YVAl6 (Cmmm)

This crystal was built from YVAl6 (I4mm; itself made from HfAl3 by substitution) by rearranging the V and Y atoms into a pattern of space group Amm2.

How was it computed?
We optimised the atoms and lattice with plane-wave PBEsol in Quantum ESPRESSO, keeping the symmetry. For comparison we relaxed it with the machine-learned potential PET-OMAD-S.

Computing times, on virtual CPUs of a shared server
Method | k-points | One run
PBEsol (Quantum ESPRESSO) | 6×6×6 | 2.2 min on 8 CPUs
r2SCAN (VASP) | 6×6×6 | not given
PET-OMAD-S | n/a | under 1 s on 1 CPU
One run is the wall time to compute the 16-atom cell from scratch, at fixed geometry with those k-points, plus any analysis of its bands, orbitals and charges, which differs between methods.

The density of states is a broadened average over interpolated bands, and can be 20% or more from the value at the Fermi level itself.

Where are the atoms?
The crystal is orthorhombic (Cmmm). Its primitive cell in POSCAR format:
YVAl6
1.0
-3.986 3.986 0
-3.9641 -3.9641 0
-1.9821 -1.9821 8.412
Al V Y
12 2 2
Direct
0 0.626 0.7481
0.5 0.127 0.7459
0.764 0.2355 0
0.236 0.7645 0
0.5 0.873 0.2541
0 0.374 0.2519
0.7611 0 0.5
0.2389 0.5 0.5
0.7611 0.5 0.5
0.2389 0 0.5
0.236 0.2355 0
0.764 0.7645 0
0 0.8797 0.2407
0 0.1203 0.7593
0.5 0.3822 0.2355
0.5 0.6178 0.7645

What does the calculation predict?
Property | PBEsol | PET-OMAD-S
Formation energy (eV/atom) | −0.253 | −0.240
Volume per atom (Å³) | 16.61 | 16.65
Bulk modulus (GPa) | n/a | 94
Density of states within 0.4 eV of E_F (states/eV per atom) | 0.39 | n/a

It has no band gap in PBEsol.

What is known of its stability?
At 0 K, PET-OMAD-S finds no imaginary vibration in a supercell of 64 atoms. In PBEsol another ordering, of space group Fmm2, lies 23 meV/atom lower.